Relaxed structures: BN

In strained BN, one N atom in 12 was replaced by C or O. All runs used one cell of 24 atoms, in which the atoms and the lattice normal to the strained plane relaxed.

C substituting for N in BN (Fmm2), under +0.75% of biaxial strain in the (010) plane, 1 in 12, spin-polarized, relaxed in rev-vdW-DF2 (VASP):
24
Lattice="0 0 -6.511 1.8882 -5.4781 3.2555 -5.6899 -1.0956 3.2555" pbc="T T T"
B 0.581 -3.311 -3.255
N -0.664 -2.562 -3.255
B -3.15 -1.111 -3.255
B -0.631 -1.097 -3.255
N -1.889 -0.37 -3.255
B -3.801 -6.572 0
N -2.515 -5.865 0
B -2.483 -4.412 0
B 0.013 -4.385 0
C -3.797 -3.652 0
N -1.24 -3.659 0
B -1.269 -2.192 0
B -3.797 -2.138 0
N -0.009 -1.457 0
N -5.068 -1.433 0
N -2.527 -1.443 0
B -3.172 -5.462 3.255
B -0.642 -5.477 3.255
N 0.611 -4.76 3.255
N -4.428 -4.738 3.255
N -1.906 -4.746 3.255
B -4.436 -3.283 3.255
B -1.917 -3.291 3.255
N -3.171 -2.564 3.255

O substituting for N in BN (Fmm2), under +0.75% of biaxial strain in the (010) plane, 1 in 12, relaxed in rev-vdW-DF2 (VASP):
24
Lattice="0 0 -6.2217 1.8882 -5.4781 3.1109 -5.6899 -1.0956 3.1109" pbc="T T T"
N 0.635 -4.747 -3.111
B 0.583 -3.308 -3.111
N -3.158 -2.557 -3.111
N -0.622 -2.555 -3.111
B -3.163 -1.092 -3.111
B -0.644 -1.09 -3.111
N -1.896 -0.366 -3.111
N -2.539 -5.837 0
B -2.5 -4.402 0
B -0.01 -4.384 0
O -3.785 -3.659 0
N -1.276 -3.653 0
B -1.267 -2.184 0
B -3.799 -2.142 0
N -5.052 -1.474 0
N -2.526 -1.469 0
N 0.001 -1.463 0
B -0.006 -0.004 0
B -3.172 -5.476 3.111
B -0.648 -5.474 3.111
N -4.427 -4.752 3.111
N -1.898 -4.75 3.111
B -4.434 -3.284 3.111
B -1.905 -3.284 3.111
